Relaxed structures: VNbO4

In VNbO4, a fraction x of the Nb atoms was replaced by Ta. Every composition used one cell of 12 atoms with 2 of these sites, and the atoms and the lattice relaxed.

VNbO4 (Pmma), spin-polarized, relaxed in PBEsol (VASP):
{"group": "Pmma", "cell": {"a": 3.894, "b": 6.132, "c": 8.838}, "sites": [["Nb", "2e", 0.25, 0, 0.8496], ["O", "2e", 0.25, 0, 0.0843], ["O", "2f", 0.25, 0.5, 0.4135], ["O", "4k", 0.25, 0.2448, 0.7334], ["V", "2f", 0.25, 0.5, 0.6209]]}
